Computed properties of Cs2MoI3Br3 (P3m1)

This crystal was modelled from Cs2MoBr6 (P-3m1) by making a 1 + 1 superlattice of Br and I (0001) planes (on the ordered crystal's own axes).

VASP relaxed the cell in r2SCAN, with PBE PAW potentials (Br, Mo_sv, I, Cs_sv), a 450 eV cutoff, Gaussian smearing of 0.1 eV. A copy was also relaxed with PBEsol (GPAW) and the machine-learned potential PET-OMat-S.

Computing times, on virtual CPUs of a shared AMD EPYC server
Method | k-points | One run
r2SCAN (VASP) | 5×5×5 | not given
r2SCAN (GPAW) | 5×5×5 | 5.1 min on 8 CPUs
PBEsol (GPAW) | 5×5×5 | 2 min on 6 CPUs
MS-PBEl (VASP) | 5×5×5 | not given
SCAN (VASP) | 5×5×5 | not given
HSE06 (VASP) | 3×3×3 | not given
PET-OMat-S | n/a | under 1 s on 1 CPU
PBEsol+DMFT (w2dynamics) | 6×6×6 | not given
One run is the wall time to compute the 9-atom cell from scratch, at fixed geometry with those k-points, plus any analysis of its bands, orbitals and charges, which differs between methods. DMFT's k-points and times are for primitive cells, which can have fewer atoms, and one run covers its bands and all the iterations of its loop.

r2SCAN tends to overstate a metal's moments. r2SCAN often misses the gap of magnetic compounds like this one. The formation energy's elemental references include the Br2 molecule and the I2 molecule. The spins were started parallel, and another order may lie lower.

data_Cs2MoI3Br3
_symmetry_space_group_name_H-M 'P3m1'
_symmetry_Int_Tables_number 156
_cell_length_a 7.927
_cell_length_b 7.927
_cell_length_c 6.596
_cell_angle_alpha 90
_cell_angle_beta 90
_cell_angle_gamma 120
loop_
_atom_site_label
_atom_site_fract_x
_atom_site_fract_y
_atom_site_fract_z
I1 0.3265 0.1633 0.7602
Br1 0.154 0.3079 0.2276
Mo1 0 0 0.0081
Cs1 0.6667 0.3333 0.2492
Cs2 0.3333 0.6667 0.7793

At 0 K, PET-OMat-S finds no imaginary vibration in a supercell of 72 atoms.

Formation energy (eV/atom): r2SCAN gives −1.300, PBEsol gives −1.147, PET-OMat-S gives −1.107
Spin moment per atom (μB): r2SCAN gives 0.22, PBEsol gives 0.22
Volume per atom (Å³): r2SCAN gives 39.88, PBEsol gives 37.27, PET-OMat-S gives 43.11
Bulk modulus (GPa): PET-OMat-S gives 6

It has no band gap in r2SCAN, and the states at the Fermi level are mainly Mo d. Dynamical mean-field theory (PBEsol+DMFT in w2dynamics; U = 3.7 eV and J = 0.53 eV on Mo d; a static U of 3 eV on Br p and 3 eV on I p) describes the paramagnet at 600 K. Such results depend on U and J, and some true Mott insulators stay metals. The paramagnet is a metal whose quasiparticles are damped, so its mass enhancement is rough. It has a mass enhancement of 2.9 and unscreened d moments of up to 1.9 μB.